Ag5H3F2 (C2/m)

This crystal was derived from K5H3F2 (C2/m) by replacing K by Ag.

The geometry is from r2SCAN (our DFT code, 500 eV cutoff) under symmetry constraints. Values from PBEsol (our DFT code) and the machine-learned potential PET-MAD-S 1.6 follow a separate relaxation.

Computing times, on virtual CPUs of a shared Intel Xeon server
Method | k-points | One run
r2SCAN (our DFT code) | 8×8×8 | 3.5 min on 1 CPU
r2SCAN (GPAW) | 8×8×8 | not given
PBEsol (our DFT code) | 8×8×8 | 2.3 min on 1 CPU
r2SCAN+SOC (our DFT code) | 8×8×8 | 4.8 min on 2 CPUs
HSE06 (our DFT code) | 8×8×8 | 1.8 min on 8 CPUs
PET-MAD-S 1.6 | n/a | under 1 s on 1 CPU
One run is the wall time to compute the 10-atom cell from scratch, at fixed geometry with those k-points, plus any analysis of its bands, orbitals and charges, which differs between methods.

An atom moved by 0.9 Å as the cell relaxed, so its bonds may not be those that it was built with. The cell's proportions changed by 24% as it relaxed. A machine-learned potential finds that this structure, once disturbed, distorts and gains at least 36 meV per atom. The density of states is a broadened average over interpolated bands, and can be 20% or more from the value at the Fermi level itself.

The crystal is monoclinic (C2/m). Its primitive cell in fractional coordinates:
a, b, c = 2.952, 5.93, 7.643 Å; α, β, γ = 68.93°, 101.14°, 104.41°
H 0 0.5 0.5
H 0.8568 0.9729 0.7406
H 0.1432 0.0271 0.2594
F 0.6306 0.3919 0.8693
F 0.3694 0.6081 0.1307
Ag 0 0 0
Ag 0.7446 0.2609 0.2283
Ag 0.2554 0.7391 0.7717
Ag 0.5829 0.7552 0.4105
Ag 0.4171 0.2448 0.5895

Property | r2SCAN | PBEsol | PET-MAD-S 1.6
Formation energy (eV/atom) | −0.334 | −0.269 | −0.351
Volume per atom (Å³) | 12.01 | 11.58 | 11.76
Bulk modulus (GPa) | n/a | 93 | n/a
Density of states at E_F (states/eV per atom) | 0.09 | 0.09 | n/a
Shear modulus (GPa) | n/a | 16 | n/a
Debye temperature from elasticity (K) | n/a | 208 | n/a
Highest phonon at Γ (cm⁻¹) | n/a | 813 | 812

It has no band gap in r2SCAN. It has none in HSE06 either.

At 0 K, PBEsol finds no imaginary vibration at the zone centre, though PET-MAD-S 1.6 finds it unstable, with imaginary vibration at the zone centre (down to 40i cm⁻¹).